Relaxed structures: CdZn5S6

One point defect at a time was put into CdZn5S6: S vacancy (site 3 of 6); S vacancy (site 4 of 6); Li interstitial. The perfect cell has 36 atoms. Its lattice was held, and the atoms relaxed.

A neutral S vacancy (site 3 of 6) in CdZn5S6 (P3m1), 36-atom cell, relaxed in PBE (VASP):
35
Lattice="0 6.7539 0 -5.849 -3.3769 0 0 0 19.2631" pbc="T T T"
Zn -5.832 -1.186 0.049
Zn -1.889 5.644 0.049
S -5.833 -1.147 2.404
S -3.867 2.233 2.362
S -1.923 5.625 2.404
Zn -5.82 1.113 3.194
Zn -1.942 1.121 3.219
Zn -3.874 4.484 3.194
S -3.915 -2.231 5.557
S -1.981 1.144 5.572
S -0.026 4.506 5.557
Zn -0.021 0.012 6.331
Zn -3.932 0.023 6.395
Zn -1.986 3.393 6.395
S -0.067 0.039 8.673
S -3.973 0.056 8.765
S -2.035 3.413 8.765
Zn -1.995 -1.064 9.526
Zn -0.076 2.26 9.526
Zn -4.025 2.324 9.6
S -1.875 -0.962 11.869
S -0.105 2.104 11.869
S -4.212 2.432 11.985
Cd -4.005 0.042 12.654
Cd -2.039 3.447 12.654
Cd -0.202 0.117 13.659
S -3.858 0.01 15.32
S -1.938 3.336 15.32
Zn -1.594 0.92 15.849
Zn -5.833 0.707 16.258
Zn -3.529 4.698 16.258
S -1.837 1.061 18.356
S -5.788 1.096 18.529
S -3.843 4.465 18.529
Zn -3.762 2.172 19.24

A neutral S vacancy (site 4 of 6) in CdZn5S6 (P3m1), 36-atom cell, relaxed in PBE (VASP):
35
Lattice="0 6.7539 0 -5.849 -3.3769 0 0 0 19.2631" pbc="T T T"
Zn -4.013 2.213 0.129
Zn -0.099 2.188 0.129
Zn -2.097 -1.2 0.211
S -4.051 2.213 2.483
S -0.119 2.155 2.483
S -2.182 -1.249 2.598
Zn -2.106 1.066 3.156
Zn -0.139 4.413 3.156
Zn -4.16 -2.391 3.679
S -1.906 1.104 5.532
S -0.006 4.567 5.532
Zn -5.3 -3.049 5.906
Zn -3.898 0.435 6.443
Zn -1.582 3.176 6.443
S -5.705 -3.283 8.478
S -3.824 0.052 8.704
S -1.877 3.432 8.704
Zn -1.773 -1.013 9.352
Zn -5.769 -1.138 9.463
Zn -3.879 2.343 9.463
S -1.905 -1.089 11.728
S -5.821 -1.116 11.802
S -3.887 2.287 11.802
Cd -5.846 -3.364 12.932
Cd -3.855 0.015 12.881
Cd -1.923 3.424 12.881
S -3.964 -0.02 15.445
S -2.008 3.347 15.445
S -0.066 -0.027 15.474
Zn -3.955 -2.273 16.237
Zn -2.024 1.092 16.267
Zn -0.075 4.471 16.267
S -4.005 -2.301 18.589
S -2.061 1.058 18.63
S -0.124 4.456 18.63
